Computed properties of NbPtPb (P-62m)

NbPtPb was built from ZrPtIn (P-62m) by replacing Zr by Nb, then replacing In by Pb.

VASP relaxed the cell in r2SCAN, with PBE PAW potentials (Nb_sv, Pt, Pb_d), a 450 eV cutoff, Gaussian smearing of 0.1 eV. A copy was also relaxed with PBEsol (VASP) and the machine-learned potential PET-OMAD-S.

Computing times, on virtual CPUs of a shared Intel Xeon server
Method | k-points | One run
r2SCAN (VASP) | 5×5×11 | not given
r2SCAN (GPAW) | 5×5×11 | 3.5 min on 8 CPUs
PBEsol (VASP) | 5×5×11 | not given
PET-OMAD-S | n/a | under 1 s on 1 CPU
One run is the wall time to compute the 9-atom cell from scratch, at fixed geometry with those k-points, plus any analysis of its bands, orbitals and charges, which differs between methods.

A machine-learned potential finds that this structure, once disturbed, distorts and gains at least 93 meV per atom. The density of states is a broadened average over interpolated bands, and can be 20% or more from the value at the Fermi level itself.

The crystal is hexagonal (P-62m). Its primitive cell in POSCAR format:
NbPtPb
1.0
7.9649 0 0
-3.9825 6.8978 0
0 0 3.1261
Nb Pb Pt
3 3 3
Direct
0 0.6294 0
0.6294 0 0
0.3706 0.3706 0
0 0.2937 0.5
0.2937 0 0.5
0.7063 0.7063 0.5
0 0 0
0.6667 0.3333 0.5
0.3333 0.6667 0.5

Property | r2SCAN | PBEsol | PET-OMAD-S
Formation energy (eV/atom) | 0.077 | 0.092 | 0.084
Volume per atom (Å³) | 19.08 | 18.63 | 18.68
Bulk modulus (GPa) | n/a | n/a | 154
Density of states at E_F (states/eV per atom) | 1.00 | 1.00 | n/a

It has no band gap in r2SCAN, and the states at the Fermi level are mainly Nb d and Pt d.

At 0 K, PET-OMAD-S finds it unstable, with imaginary vibration at the zone centre (down to 44i cm⁻¹). In r2SCAN it is unstable against its elements.